Crystal record: CBr3F3Si (C2/m)

This crystal was built from CCl3F3Si (C2/m) by replacing Cl by Br.

Structure relaxed by HSE06+D3 in the program VASP. Also run on that structure: r2SCAN+SOC (our DFT code). Relaxed separately: r2SCAN+D3(BJ) (our DFT code).

Computing times, on virtual CPUs of a shared AMD EPYC server
Method | k-points | One run
HSE06+D3 (VASP) | 3×3×3 | not given
r2SCAN+D3(BJ) (our DFT code) | 4×4×4 | 91 s on 1 CPU
r2SCAN+SOC (our DFT code) | 4×4×4 | 1.7 min on 2 CPUs
SCAN+rVV10 (VASP) | 4×4×4 | not given
Hartree-Fock (VASP) | 2×2×2 | not given
One run is the wall time to compute the 16-atom cell from scratch, at fixed geometry with those k-points, plus any analysis of its bands, orbitals and charges, which differs between methods. Semilocal runs correct the energies, forces and stresses of HSE06+D3 (VASP) for a coarse k-mesh, and a single run's time leaves them out.

The formation energy's elemental references include the Br2 molecule and diamond-cubic C. HSE06+D3 (VASP): In tests on layered crystals, this functional mostly had a layer's own lattice within 1%, but put the layers 2 to 3% too far apart. The HSE06+D3 k-mesh is coarse, which can put its gap about 0.05 eV off.

The crystal is monoclinic (C2/m). Its primitive cell in POSCAR format:
CBr3F3Si
1.0
6.1297 -4.9599 -0.1365
6.1297 4.9599 -0.1365
-0.443 0 6.6515
C F Si Br
2 6 2 6
Direct
0.6496 0.6496 0.2423
0.3504 0.3504 0.7577
0.2916 0.5104 0.69
0.5104 0.2916 0.69
0.631 0.631 0.0392
0.4896 0.7084 0.31
0.369 0.369 0.9608
0.7084 0.4896 0.31
0.1951 0.1951 0.6719
0.8049 0.8049 0.3281
0.1791 0.1791 0.3442
0.0563 0.6929 0.2081
0.9437 0.3071 0.7919
0.3071 0.9437 0.7919
0.8209 0.8209 0.6558
0.6929 0.0563 0.2081

Property | HSE06+D3 | r2SCAN+D3(BJ) | r2SCAN+SOC
Band gap (eV) | 6.04 | 5.14 | 5.23
Formation energy (eV/atom) | n/a | −1.416 | n/a
Volume per atom (Å³) | 25.24 | 23.66 | n/a
Harmonic-mean electron mass (m_e) | 1.482 | 1.501 | 1.568

In HSE06+D3 the gap is direct. Hartree-Fock typically makes a semiconductor's gap 5.9 eV too wide. Hartree-Fock in the program VASP disagrees on the band gap, giving 13.14 eV.

At 0 K, rVV10 in our DFT code finds no imaginary vibration at the zone centre.